Relaxed structures: ZrPt2SSe5

In ZrPt2SSe5, every Pt atom was replaced by Ti or Hf. Each began in the structure of ZrPt2SSe5, and the atoms and the lattice relaxed within its symmetry.

ZrTi2SSe5 (P3m1), relaxed in r2SCAN+D3(BJ):
{"group": "P3m1", "cell": {"a": 3.605, "c": 18.054}, "sites": [["S", "1b", "1/3", "2/3", 0.0808], ["Se", "1b", "1/3", "2/3", 0.4099], ["Se", "1b", "1/3", "2/3", 0.7586], ["Se", "1c", "2/3", "1/3", 0.2445], ["Se", "1c", "2/3", "1/3", 0.5761], ["Se", "1c", "2/3", "1/3", 0.9252], ["Ti", "1a", 0, 0, 0.0103], ["Ti", "1a", 0, 0, 0.3272], ["Zr", "1a", 0, 0, 0.6674]]}

ZrTi2SSe5 (P3m1), relaxed in rVV10:
{"group": "P3m1", "cell": {"a": 3.641, "c": 18.144}, "sites": [["S", "1b", "1/3", "2/3", 0.0814], ["Se", "1b", "1/3", "2/3", 0.4111], ["Se", "1b", "1/3", "2/3", 0.7603], ["Se", "1c", "2/3", "1/3", 0.2429], ["Se", "1c", "2/3", "1/3", 0.5749], ["Se", "1c", "2/3", "1/3", 0.9238], ["Ti", "1a", 0, 0, 0.0108], ["Ti", "1a", 0, 0, 0.327], ["Zr", "1a", 0, 0, 0.6677]]}

ZrTi2SSe5 (P3m1), relaxed in HSE06+D3(BJ):
{"group": "P3m1", "cell": {"a": 3.545, "c": 17.361}, "sites": [["S", "1b", "1/3", "2/3", 0.0836], ["Se", "1b", "1/3", "2/3", 0.4138], ["Se", "1b", "1/3", "2/3", 0.7627], ["Se", "1c", "2/3", "1/3", 0.2417], ["Se", "1c", "2/3", "1/3", 0.5721], ["Se", "1c", "2/3", "1/3", 0.9214], ["Ti", "1a", 0, 0, 0.0096], ["Ti", "1a", 0, 0, 0.3278], ["Zr", "1a", 0, 0, 0.6674]]}

ZrHf2SSe5 (P3m1), relaxed in r2SCAN+D3(BJ):
{"group": "P3m1", "cell": {"a": 3.742, "c": 18.426}, "sites": [["Hf", "1a", 0, 0, 0.006], ["Hf", "1a", 0, 0, 0.3305], ["S", "1b", "1/3", "2/3", 0.0798], ["Se", "1b", "1/3", "2/3", 0.4152], ["Se", "1b", "1/3", "2/3", 0.7536], ["Se", "1c", "2/3", "1/3", 0.2458], ["Se", "1c", "2/3", "1/3", 0.5814], ["Se", "1c", "2/3", "1/3", 0.9201], ["Zr", "1a", 0, 0, 0.6675]]}

ZrHf2SSe5 (P3m1), relaxed in HSE06+D3(BJ):
{"group": "P3m1", "cell": {"a": 3.692, "c": 17.756}, "sites": [["Hf", "1a", 0, 0, 0.0056], ["Hf", "1a", 0, 0, 0.331], ["S", "1b", "1/3", "2/3", 0.0831], ["Se", "1b", "1/3", "2/3", 0.4197], ["Se", "1b", "1/3", "2/3", 0.7571], ["Se", "1c", "2/3", "1/3", 0.2423], ["Se", "1c", "2/3", "1/3", 0.578], ["Se", "1c", "2/3", "1/3", 0.9157], ["Zr", "1a", 0, 0, 0.6675]]}

ZrHf2SSe5 (P3m1), held on the lattice of ZrPt2SSe5, relaxed in r2SCAN+D3(BJ):
{"group": "P3m1", "cell": {"a": 3.707, "c": 16.552}, "sites": [["Hf", "1a", 0, 0, 0.0069], ["Hf", "1a", 0, 0, 0.3298], ["S", "1b", "1/3", "2/3", 0.0873], ["Se", "1b", "1/3", "2/3", 0.4222], ["Se", "1b", "1/3", "2/3", 0.7617], ["Se", "1c", "2/3", "1/3", 0.2375], ["Se", "1c", "2/3", "1/3", 0.5738], ["Se", "1c", "2/3", "1/3", 0.9131], ["Zr", "1a", 0, 0, 0.6678]]}

ZrHf2SSe5 (P3m1), held on the lattice of ZrPt2SSe5, relaxed in rVV10:
{"group": "P3m1", "cell": {"a": 3.776, "c": 16.534}, "sites": [["Hf", "1a", 0, 0, 0.0075], ["Hf", "1a", 0, 0, 0.3295], ["S", "1b", "1/3", "2/3", 0.0875], ["Se", "1b", "1/3", "2/3", 0.4229], ["Se", "1b", "1/3", "2/3", 0.7625], ["Se", "1c", "2/3", "1/3", 0.2364], ["Se", "1c", "2/3", "1/3", 0.5733], ["Se", "1c", "2/3", "1/3", 0.9126], ["Zr", "1a", 0, 0, 0.6679]]}

ZrHf2SSe5 (P3m1), held on the lattice of ZrPt2SSe5, relaxed in HSE06+D3(BJ):
{"group": "P3m1", "cell": {"a": 3.666, "c": 15.655}, "sites": [["Hf", "1a", 0, 0, 0.007], ["Hf", "1a", 0, 0, 0.3297], ["S", "1b", "1/3", "2/3", 0.0907], ["Se", "1b", "1/3", "2/3", 0.4262], ["Se", "1b", "1/3", "2/3", 0.7651], ["Se", "1c", "2/3", "1/3", 0.2335], ["Se", "1c", "2/3", "1/3", 0.5706], ["Se", "1c", "2/3", "1/3", 0.9092], ["Zr", "1a", 0, 0, 0.6679]]}
